Relaxed structures: MgZn3S3Se

Films of MgZn3S3Se with (11-20) faces were cut to different thicknesses. Each has the bulk's composition, and bare surfaces. Indices refer to the conventional cell of the ordered crystal (R3m). The in-plane lattice was held at the bulk's, and all atoms relaxed.

MgZn3S3Se (R3m), relaxed in PBE (VASP):
{"group": "R3m", "cell": {"a": 3.946, "c": 38.693}, "sites": [["Mg", "3a", 0, 0, 0.9993], ["S", "3a", 0, 0, 0.3543], ["S", "3a", 0, 0, 0.5217], ["S", "3a", 0, 0, 0.9355], ["Se", "3a", 0, 0, 0.1051], ["Zn", "3a", 0, 0, 0.1694], ["Zn", "3a", 0, 0, 0.4151], ["Zn", "3a", 0, 0, 0.5828]]}

The (11-20) surface of MgZn3S3Se (R3m), 3.9 Å film, relaxed in PBE (VASP):
16
Lattice="13.0973 0 0 -1.1887 6.7299 0 0 0 14.9729" pbc="T T F"
Se 3.512 4.048 6.266
S -0.035 5.767 6.325
S 7.483 0.086 6.442
S 10.231 2.703 6.433
Mg 12.346 3.635 7.091
Zn 2.102 5.813 7.108
Zn 9.549 0.66 7.216
Zn 5.617 4.768 7.191
Zn 6.211 1.403 7.782
Zn 8.955 4.025 7.757
Mg 12.94 0.27 7.882
Zn 2.696 2.448 7.865
S 6.889 3.451 8.53
S 9.637 6.068 8.539
S 0.559 2.402 8.648
Se 4.107 0.683 8.706

The (11-20) surface of MgZn3S3Se (R3m), 5.9 Å film, relaxed in PBE (VASP):
24
Lattice="13.0973 0 0 -1.1887 6.7299 0 0 0 16.9457" pbc="T T F"
Se 3.495 3.892 6.287
S -0.154 5.8 6.348
S 7.397 0.184 6.451
S 10.038 2.919 6.452
Mg 12.322 3.535 6.746
Zn 2.055 5.731 6.82
Zn 5.642 4.771 6.932
Zn 9.54 0.758 6.957
Se 4.044 0.642 8.473
Zn 6.522 1.056 8.473
S 0.524 2.422 8.473
Zn 2.896 2.874 8.473
S 6.836 3.47 8.473
Zn 9.208 3.844 8.473
S 9.616 6.233 8.473
Mg -0.992 6.718 8.473
Zn 9.54 0.758 9.989
Zn 5.642 4.771 10.014
Zn 2.055 5.731 10.126
Mg 12.322 3.535 10.2
S 7.397 0.184 10.495
S 10.038 2.919 10.494
S -0.154 5.8 10.598
Se 3.495 3.892 10.659

The (11-20) surface of MgZn3S3Se (R3m), 7.9 Å film, relaxed in PBE (VASP):
32
Lattice="13.0973 0 0 -1.1887 6.7299 0 0 0 18.9186" pbc="T T F"
Se 3.504 3.943 6.238
S -0.156 5.778 6.3
S 10.007 2.896 6.439
S 7.406 0.165 6.457
Mg 12.263 3.556 6.818
Zn 2.032 5.723 6.871
Zn 5.614 4.785 7.048
Zn 9.513 0.763 7.079
Zn 2.827 2.824 8.311
Mg -1.057 6.725 8.344
Zn 6.478 1.117 8.364
Zn 9.165 3.887 8.369
Se 4.025 0.654 8.478
S 0.486 2.41 8.476
S 6.823 3.49 8.545
S 9.584 6.245 8.549
S 7.417 0.125 10.373
S 10.178 2.88 10.369
Se 3.431 4.019 10.44
S -0.108 5.774 10.442
Zn 9.76 0.522 10.549
Mg -0.463 3.36 10.575
Zn 5.884 4.482 10.555
Zn 2.233 6.189 10.607
Zn 8.919 4.128 11.84
Zn 6.208 1.42 11.87
Zn 2.627 2.358 12.048
Mg 12.858 0.191 12.1
S 6.812 3.53 12.462
S 9.412 6.261 12.48
S 0.438 2.413 12.619
Se 4.098 0.578 12.68

The (11-20) surface of MgZn3S3Se (R3m), 9.9 Å film, relaxed in PBE (VASP):
40
Lattice="13.0973 0 0 -1.1887 6.7299 0 0 0 20.8914" pbc="T T F"
Se 3.492 3.936 6.236
S -0.178 5.794 6.288
S 7.377 0.181 6.5
S 9.978 2.915 6.481
Mg 12.247 3.565 6.767
Zn 2.018 5.727 6.819
Zn 5.6 4.786 7.033
Zn 9.493 0.772 7.071
Zn 2.819 2.836 8.331
Se 4.016 0.669 8.416
S 0.48 2.408 8.409
Mg -1.068 6.724 8.357
Zn 6.478 1.102 8.453
S 6.815 3.483 8.526
Zn 9.16 3.874 8.454
S 9.577 6.242 8.522
S 7.428 0.145 10.446
Zn 9.785 0.532 10.446
S 10.119 2.904 10.446
Mg -0.525 3.337 10.446
Se 3.431 4.028 10.446
Zn 5.886 4.507 10.446
S -0.161 5.761 10.446
Zn 2.166 6.157 10.446
Zn 6.478 1.102 12.439
S 6.815 3.483 12.365
Zn 9.16 3.874 12.437
S 9.577 6.242 12.369
Se 4.016 0.669 12.475
S 0.48 2.408 12.483
Mg -1.068 6.724 12.535
Zn 2.819 2.836 12.56
Zn 9.493 0.772 13.82
Zn 5.6 4.786 13.858
Mg 12.247 3.565 14.125
Zn 2.018 5.727 14.073
S 7.377 0.181 14.392
S 9.978 2.915 14.411
S -0.178 5.794 14.604
Se 3.492 3.936 14.655
